Relaxed structures: Cu2ZnSnS4

In strained Cu2ZnSnS4, one Cu atom in 8 (site 1 of 2) was replaced by Pd or Cd. All runs used one cell of 32 atoms, in which the atoms and the lattice normal to the strained plane relaxed.

Cu2ZnSnS4 (I-4), under +2% of biaxial strain in the (001) plane, relaxed in PBEsol (VASP):
{"group": "I-4", "cell": {"a": 5.49, "c": 10.464}, "sites": [["Cu", "2a", 0, 0, 0], ["Cu", "2c", 0, 0.5, 0.25], ["S", "8g", 0.2333, 0.2414, 0.1301], ["Sn", "2b", 0, 0, 0.5], ["Zn", "2d", 0, 0.5, 0.75]]}

Pd substituting for Cu (site 1 of 2) in Cu2ZnSnS4 (I-4), under +2% of biaxial strain in the (001) plane, 1 in 8, spin-polarized, relaxed in PBEsol (VASP):
{"group": "I-4", "cell": {"a": 7.764, "c": 21.088}, "sites": [["Cu", "2b", 0, 0, 0.5], ["Cu", "2c", 0, 0.5, 0.25], ["Cu", "2d", 0, 0.5, 0.75], ["Cu", "8g", 0.2475, 0.249, 0.626], ["Pd", "2a", 0, 0, 0], ["S", "8g", 0.0037, 0.7354, 0.8154], ["S", "8g", 0.0039, 0.2379, 0.5643], ["S", "8g", 0.004, 0.7389, 0.314], ["S", "8g", 0.0057, 0.2412, 0.0685], ["Sn", "4e", 0, 0, 0.2486], ["Sn", "4f", 0, 0.5, 0.0018], ["Zn", "8g", 0.248, 0.751, 0.6253]]}

Cd substituting for Cu (site 1 of 2) in Cu2ZnSnS4 (I-4), under +2% of biaxial strain in the (001) plane, 1 in 8, relaxed in PBEsol (VASP):
{"group": "I-4", "cell": {"a": 7.764, "c": 21.397}, "sites": [["Cd", "2a", 0, 0, 0], ["Cu", "2b", 0, 0, 0.5], ["Cu", "2c", 0, 0.5, 0.25], ["Cu", "2d", 0, 0.5, 0.75], ["Cu", "8g", 0.2418, 0.2471, 0.6278], ["S", "8g", 0.0031, 0.7328, 0.8158], ["S", "8g", 0.004, 0.2256, 0.5664], ["S", "8g", 0.0043, 0.2565, 0.0719], ["S", "8g", 0.0051, 0.7389, 0.3119], ["Sn", "4e", 0, 0, 0.2468], ["Sn", "4f", 0, 0.5, 0.505], ["Zn", "8g", 0.2422, 0.7556, 0.628]]}
